Relaxed structures from a DFT study of B on O's site in SrTiO3 (Pm-3m)

They can include metastable forms and reference structures, such as a clean host or a free molecule. Learned potentials proposed many of the starting structures, and made any amorphous part.

A periodic cell (BO35Sr12Ti12, charge -2, net moment 1 μB), relaxed in DD-RSH-CAM:
60
Lattice="3.9067 7.8133 3.9067 3.9067 3.9067 -7.8133 -3.9067 7.8133 -3.9067" pbc="T T T"
O 1.984 11.669 -9.677
Sr 3.894 3.906 -7.797
O 1.963 9.683 -7.81
Sr 0.02 11.718 -7.841
O 2.038 13.785 -7.794
Sr 3.934 15.665 -7.776
Ti 1.909 5.912 -5.856
B 3.915 5.972 -5.869
O -1.816 7.849 -5.936
O 3.918 9.594 -5.875
Ti 1.94 9.742 -5.856
O 0.006 9.97 -5.907
O 2.104 11.74 -5.941
O 0.005 13.538 -5.926
Ti 1.973 13.69 -5.903
O 3.911 13.814 -5.866
O 1.664 7.884 -5.776
Ti -1.936 9.785 -5.838
O 5.72 11.747 -5.781
Ti 5.859 13.689 -5.82
O 1.845 15.626 -5.78
O 3.903 17.525 -5.832
Sr 0.045 11.749 -3.959
O 1.926 2.036 -3.901
O 1.855 5.79 -3.894
O -1.986 5.945 -3.897
Sr -0.014 7.816 -3.867
Sr 3.931 7.886 -3.86
O -1.82 9.706 -3.924
O 5.876 9.687 -3.913
O 1.975 9.866 -3.92
Sr 3.894 11.733 -3.92
O 1.904 13.61 -3.917
O 5.771 13.778 -3.927
Sr 3.883 15.661 -3.929
O -1.845 3.909 -2.04
Ti 1.971 5.874 -1.986
O 2.116 7.785 -2.033
Ti -1.89 9.825 -1.962
Ti 5.841 9.828 -1.951
O 3.912 9.857 -1.967
O 5.825 11.674 -2.048
O -1.629 11.789 -2.036
O 3.759 13.516 -1.974
Ti 1.95 13.686 -1.969
O -0.015 13.904 -1.955
O 1.848 3.912 -1.878
Ti -1.933 5.918 -1.949
O 0.017 5.938 -1.933
O 0.147 9.558 -1.912
Ti 1.949 9.78 -1.931
O 1.778 11.722 -1.875
Sr -0.004 3.977 -0.064
O 1.975 5.952 -0.008
Sr 0.03 7.816 0.016
Sr 3.923 7.84 0.005
O 2.025 9.699 0.01
Sr 3.894 11.727 0
Ti 1.996 5.838 1.94
O 3.921 9.666 2.029

A periodic cell (BO35Sr12Ti12, charge -3), relaxed in DD-RSH-CAM:
60
Lattice="3.9067 7.8133 3.9067 3.9067 3.9067 -7.8133 -3.9067 7.8133 -3.9067" pbc="T T T"
O 1.925 11.671 -9.677
Sr -0.007 11.742 -7.864
Sr 3.903 3.931 -7.779
O 1.954 9.675 -7.813
O 2.078 13.789 -7.771
Sr 3.923 15.669 -7.783
O -1.797 7.841 -5.955
Ti 1.96 5.912 -5.866
B 3.909 5.994 -5.867
O 3.913 9.59 -5.879
Ti 1.934 9.744 -5.859
O 0.017 9.99 -5.939
O 2.126 11.742 -5.936
O -0.007 13.514 -5.944
Ti 1.973 13.69 -5.917
O 3.905 13.849 -5.863
O 1.661 7.888 -5.77
Ti -1.932 9.782 -5.817
O 5.692 11.753 -5.783
Ti 5.84 13.692 -5.807
O 1.809 15.627 -5.771
O 3.897 17.478 -5.836
O -1.752 9.69 -3.965
Sr 0.032 11.741 -3.96
O 5.728 13.79 -3.952
O 1.916 2.042 -3.911
O 1.77 5.775 -3.853
O -1.982 5.951 -3.893
Sr -0.015 7.804 -3.866
Sr 3.926 7.867 -3.872
O 5.866 9.682 -3.91
O 1.963 9.872 -3.924
Sr 3.895 11.729 -3.915
O 1.889 13.603 -3.913
Sr 3.88 15.665 -3.925
O -1.821 3.913 -2.053
O 5.871 11.675 -2.052
Ti 1.954 5.866 -2.003
O 2.141 7.787 -2.032
Ti -1.955 9.821 -1.954
O 3.909 9.9 -1.971
O -1.636 11.793 -2.038
O 3.745 13.479 -1.974
Ti 1.955 13.68 -1.976
O 1.821 3.91 -1.865
Ti -1.939 5.916 -1.945
O -0.001 5.983 -1.893
O 0.146 9.525 -1.92
Ti 1.929 9.769 -1.931
Ti 5.83 9.824 -1.948
O 1.738 11.72 -1.873
O -0.025 13.921 -1.945
Sr -0.015 3.955 -0.051
O 1.982 5.958 0.003
Sr 0.02 7.816 0.015
Sr 3.913 7.841 0.011
O 2.018 9.697 0.004
Sr 3.887 11.72 -0.011
Ti 1.991 5.838 1.935
O 3.925 9.643 2.04

A periodic cell (BO35Sr12Ti12, charge +4, net moment 1 μB), relaxed in DD-RSH-CAM:
60
Lattice="3.9067 7.8133 3.9067 3.9067 3.9067 -7.8133 -3.9067 7.8133 -3.9067" pbc="T T T"
O 1.814 11.772 -9.734
Sr 0.004 11.272 -7.917
O 1.187 13.678 -7.903
O 1.984 5.845 -7.79
Sr 0.048 7.822 -7.843
O 1.997 9.71 -7.836
O 3.903 13.684 -6.07
Ti 1.841 5.848 -5.952
O 1.934 11.751 -5.963
O 1.935 15.623 -5.971
O -1.96 7.831 -5.868
Ti -1.976 9.74 -5.937
O -0.008 9.721 -5.896
Ti 1.971 9.822 -5.927
O 3.879 9.868 -5.87
O 2.128 3.944 -5.842
O 2.109 7.738 -5.844
O 5.688 7.766 -5.846
Ti 2.099 13.691 -5.78
O 3.894 17.466 -5.848
O 0.108 5.845 -5.682
O 2.696 5.852 -3.969
Sr -0.022 7.884 -3.968
Sr 3.889 8.256 -4.035
Sr 0.023 11.719 -3.985
Sr 3.94 11.719 -3.964
O 2.068 13.684 -4.018
O -2.029 9.775 -3.857
O 1.88 9.81 -3.932
O 5.889 9.827 -3.943
B 3.903 5.861 -3.356
Ti -1.989 5.837 -2.061
O 0.014 5.892 -2.138
O -0.105 13.632 -2.075
O 1.934 3.919 -2.024
O 3.911 5.864 -1.998
O 1.944 7.809 -2.032
Ti 5.886 9.726 -2.016
Ti -1.831 9.775 -2.044
Ti 2.018 9.803 -1.994
O 3.919 9.83 -2.034
O 1.933 11.693 -1.973
Ti 1.935 13.67 -1.967
Ti 1.817 5.875 -1.871
O -0.073 9.775 -1.829
Sr -0.043 3.951 -0.084
O 1.861 5.853 -0.073
Sr 0.003 15.566 -0.12
Sr 0.022 7.773 0
Sr 3.926 7.824 -0.048
O 5.812 9.717 -0.038
O 2.044 9.751 -0.041
Sr 3.889 11.653 -0.031
Sr 0.059 11.784 -0.042
O 1.849 13.687 0.046
Ti 2.025 9.762 1.84
Ti 1.991 5.884 1.931
O 1.952 7.822 1.898
O 3.907 9.75 1.934
O 1.988 11.699 1.919
